Relaxed structures: C6H11NO5

In C6H11NO5, every O atom was replaced by S or Se. Each began in the structure of C6H11NO5, and the atoms and the lattice relaxed within its symmetry.

C6H11NS5 (P1), relaxed in rVV10:
23
Lattice="-1.6913 -0.6006 6.1141 7.3834 0.2022 -0.1235 -1.5703 6.1647 -2.9726" pbc="T T T"
S 0.35 5.915 -2.62
H 4.669 5.514 -1.239
C 4.751 4.426 -1.109
H -0.304 4.429 -0.839
H 3.883 4.094 -0.531
S -1.169 3.845 0.044
H 2.281 3.308 0.481
S 4.411 1.342 0.978
S 1.964 4.358 1.283
C 2.875 0.716 1.353
H 0.539 1.936 1.727
C 2.253 1.021 2.731
C 1.085 2.031 2.671
C 1.741 3.423 2.847
H 3.92 3.56 3.039
H 1.944 0.07 3.181
H 4.205 1.436 3.372
H 1.078 4.09 3.414
C 3.068 3.191 3.621
N 3.241 1.671 3.689
S -0.128 1.786 4.061
H 0.128 0.467 4.319
H 3.102 1.314 4.661

C6H11NSe5 (P1), relaxed in rVV10:
23
Lattice="-2.2275 -0.4047 5.9479 9.0985 -0.3172 -0.3124 -2.2673 5.7967 -2.7807" pbc="T T T"
H -0.652 2.952 -1.11
H 6.364 4.638 -1.123
C 6.104 3.579 -1.009
H 5.277 3.483 -0.292
Se -1.452 2.942 0.159
H 2.597 3.481 0.159
Se 4.658 0.703 0.951
C 2.835 0.473 1.201
Se 3.07 4.408 1.245
H 0.984 2.349 1.408
C 1.389 2.214 2.413
C 2.157 0.872 2.516
H 1.519 0.038 2.839
C 2.394 3.309 2.819
H 4.451 2.606 2.946
Se -2.833 5.182 3.118
H 1.918 4.076 3.439
H 3.942 0.49 3.596
N 3.124 1.145 3.648
Se -0.251 2.265 3.605
C 3.551 2.604 3.572
H -0.065 0.89 4.232
H 2.67 0.928 4.571
